Pb2Cr3As2O2 (I-4m2)

Pb2Cr3As2O2 was modelled from Ba2Cr3As2O2 (I4/mmm) by replacing Ba by Pb.

Our DFT code relaxed the cell in PBEsol, with our DFT code's soft PAW datasets, plane waves to 420 eV, Gaussian smearing of 0.1 eV. A copy was also relaxed with the hybrid HSE06 (our DFT code) and r2SCAN (our DFT code).

Computing times, on virtual CPUs of a shared AMD EPYC server
Method | k-points | One run
PBEsol (our DFT code) | 8×8×8 | 2.3 min on 1 CPU
r2SCAN (our DFT code) | 8×8×8 | 1.7 min on 1 CPU
SCAN+rVV10 (VASP) | 8×8×8 | not given
HSE06 (our DFT code) | 8×8×8 | 2.5 min on 16 CPUs
PBEsol+DMFT (w2dynamics) | 10×10×10 | not given
One run is the wall time to compute the 9-atom cell from scratch, at fixed geometry with those k-points, plus any analysis of its bands, orbitals and charges, which differs between methods. DMFT's k-points and times are for primitive cells, which can have fewer atoms, and one run covers its bands and all the iterations of its loop.

HSE06 tends to make a metal's bands too wide and its moments too large, so a GGA is often nearer to measurement. The density of states is a broadened average over interpolated bands, and can be 20% or more from the value at the Fermi level itself. Bulk Pb2Cr3As2O2 was computed with one antiparallel order, which can lower its symmetry. At its relaxed geometry under PBEsol, the parallel order ends about 105 meV per magnetic atom higher, and no other order was tried.

The crystal is tetragonal (I-4m2). Its primitive cell in extended XYZ format, in Å:
9
Lattice="0 -3.9149 0 -3.9149 0 0 1.9574 -1.9574 -9.6622" pbc="T T T"
O -1.957 -3.915 -9.604
O -1.957 -3.915 -0.058
Cr 0 0 0
Cr -1.957 -3.915 -4.831
Cr 0 -1.957 -4.831
As -1.957 -1.957 -6.331
As 0 -3.915 -3.331
Pb -1.957 -1.957 -1.837
Pb 0 -3.915 -7.825

Property | Method and value
Formation energy (eV/atom) | PBEsol gives −0.481, HSE06 gives −0.664, r2SCAN gives −0.717
Spin moment per atom (μB) | PBEsol gives 0.38, HSE06 gives 0.38, r2SCAN gives 0.36
Volume per atom (Å³) | PBEsol gives 16.45, HSE06 gives 17.44, r2SCAN gives 17.19
Density of states at E_F (states/eV per atom) | PBEsol gives 0.63, HSE06 gives 0.27, r2SCAN gives 0.36

It has no band gap in PBEsol, and the states at the Fermi level are mainly Cr d. It has none in HSE06 either. Local-orbital PBEsol in the program CP2K has no result, as it didn't converge within the allowed steps. Dynamical mean-field theory (PBEsol+DMFT in w2dynamics; U = 5.7 eV and J = 0.7 eV on Cr d; a static U of 2 eV on As p and 8 eV on O p) describes the paramagnet at 600 K. Such results depend on U and J, and some true Mott insulators stay metals. The paramagnet is a bad metal, in which d electrons of Cr scatter too strongly to form quasiparticles, so it has no mass enhancement. It has unscreened d moments of up to 3.7 μB.

The machine-learned potential PET-OMat-S relaxes the crystal into a higher symmetry, or very nearly so.